Crystal record: Fe3NiSi (P213)

The starting structure is Materials Project mp-1212682.

VASP relaxed the atoms and the lattice in PBE, with PBE PAW potentials (Si, Fe_pv, Ni_pv), a 520 eV cutoff, Gaussian smearing of 0.1 eV and 4×4×4 k-points along the computed cell's own vectors. The spins are collinear and spin–orbit coupling is left out, so no moment has an orbital part. An atom's moment is the part within a sphere round it, so the atoms' moments needn't add up to the cell's. In a test, such moments on V to Ni lay typically 0.2 to 0.4 μB from measured ordered moments. In a test, a search of spin orders like the one below ended with antiparallel spins for three in four known antiferromagnets, and with parallel ones for seven in eight ferromagnets.

Computing times, on virtual CPUs of a shared Intel Xeon server
Method | k-points | Work | Runs | Total CPU time
PBE (VASP) | 4×4×4 | 1 cell of 20 atoms, relaxed | 4 | 16 h
A total includes any relaxation, mostly from another method's geometry, and further runs for band edges, spin states, other properties or references, whose cells and meshes can differ.

The PBE formation energy is against the pure elements, each relaxed by the same method, and has no fitted corrections. In a test on known compounds, such values lay typically 0.05 eV per atom from measured enthalpies, and over 0.18 in one case of ten. It doesn't show whether the crystal is stable against other compounds.

The crystal is cubic (P213). Its 20-atom cell in JSON:
{"lattice_angstrom": [[6.0997, 0.0, 0.0], [0.0, 6.0997, 0.0], [0.0, 0.0, 6.0997]], "species": ["Si", "Si", "Si", "Si", "Fe", "Fe", "Fe", "Fe", "Fe", "Fe", "Fe", "Fe", "Fe", "Fe", "Fe", "Fe", "Ni", "Ni", "Ni", "Ni"], "fractional": [[0.0635, 0.0635, 0.0635], [0.4365, 0.9365, 0.5635], [0.9365, 0.5635, 0.4365], [0.5635, 0.4365, 0.9365], [0.1229, 0.2061, 0.4535], [0.3771, 0.7939, 0.9535], [0.8771, 0.7061, 0.0465], [0.4535, 0.1229, 0.2061], [0.6229, 0.2939, 0.5465], [0.9535, 0.3771, 0.7939], [0.0465, 0.8771, 0.7061], [0.5465, 0.6229, 0.2939], [0.2061, 0.4535, 0.1229], [0.7061, 0.0465, 0.8771], [0.2939, 0.5465, 0.6229], [0.7939, 0.9535, 0.3771], [0.6853, 0.6853, 0.6853], [0.8147, 0.3147, 0.1853], [0.3147, 0.1853, 0.8147], [0.1853, 0.8147, 0.3147]]}

Spin moments in μB, in the same order of atoms:
PBE: −0.07 −0.07 −0.07 −0.07 2.29 2.29 2.29 2.29 2.29 2.29 2.29 2.29 2.29 2.29 2.29 2.29 0.25 0.25 0.25 0.25

Property | Method and value
Net spin moment of the 20-atom cell | PBE gives 27.58 μB
Formation energy | PBE gives −0.256 eV/atom
Volume | PBE gives 11.35 Å³ per atom

In PBE the state given has parallel spins, and no gap or one of under 0.1 eV. Its spins started with sizes of 3 μB on Fe and 1.5 μB on Ni. The crystal was first relaxed from a start with parallel spins, and two other patterns of signs were then tried at that geometry. The first state is the one given. The nearest other had antiparallel spins that cancel, and lay 182 meV per atom of Fe above it. An order that wasn't tried may lie lower. The relaxation kept the symmetry of the atoms and their starting spins. Any distortions of under 0.02 Å were then averaged out.